Monoclinic MnIrCl6 from first principles

The starting structure is a calculated one from the Open Quantum Materials Database.

How was it computed?
r2SCAN+rVV10: meta-GGA DFT (VASP), gave the structure
rev-vdW-DF2: plane-wave DFT (VASP), relaxed for itself

Computing times, on virtual CPUs of a shared Intel Xeon server
Method | k-points | One run
r2SCAN+rVV10 (VASP) | 5×5×4 | not given
rev-vdW-DF2 (VASP) | 5×5×4 | not given
HLE17 (VASP) | 5×5×4 | not given
HSE06 (VASP) | 3×3×3 | not given
PBEsol+DMFT (w2dynamics) | 6×6×6 | 11 min on 8 CPUs
One run is the wall time to compute the 8-atom cell from scratch, at fixed geometry with those k-points, plus any analysis of its bands, orbitals and charges, which differs between methods. Semilocal runs correct the energies, forces and stresses of HSE06 (VASP) for a coarse k-mesh, and a single run's time leaves them out. DMFT's k-points and times are for primitive cells, which can have fewer atoms, and one run covers its bands and all the iterations of its loop.

r2SCAN+rVV10 often misses the gap of magnetic compounds like this one. The formation energy's elemental references include antiferromagnetic fcc Mn. The spins were started parallel, and another order may lie lower.

What does the calculation predict?
Formation energy (eV/atom): r2SCAN+rVV10 gives −1.074, rev-vdW-DF2 gives −0.862
Spin moment per atom (μB): r2SCAN+rVV10 gives 0.50, rev-vdW-DF2 gives 0.50
Volume per atom (Å³): r2SCAN+rVV10 gives 22.39, rev-vdW-DF2 gives 22.29

It has no band gap in r2SCAN+rVV10. Local-orbital LDA in the program SIESTA disagrees on the volume per atom, giving 20.58 Å³. Dynamical mean-field theory (PBEsol+DMFT in w2dynamics; U = 6.8 eV and J = 0.76 eV on Mn d; a static U of 4 eV on Cl p) describes the paramagnet at 600 K. Such results depend on U and J, and some true Mott insulators stay metals. The paramagnet is a metal whose carriers scatter off the localised d electrons of Mn, so no mass enhancement is given. It has unscreened d moments of up to 4.6 μB.

Where are the atoms?
{"space_group": "C2 (No. 5)", "abc_angstrom": [6.079, 10.366, 6.046], "angles": [90, 109.84, 90], "sites": [["Cl", "4c", 0.2296, 0.8315, 0.24], ["Cl", "4c", 0.2558, 0.1601, 0.2247], ["Cl", "4c", 0.2402, 0.5104, 0.2441], ["Mn", "2a", 0, 0.9974, 0], ["Ir", "2a", 0, 0.6664, 0]]}

Mn has 6 Cl at 2.37 to 2.50 Å; Ir has 6 Cl at 2.33 to 2.37 Å.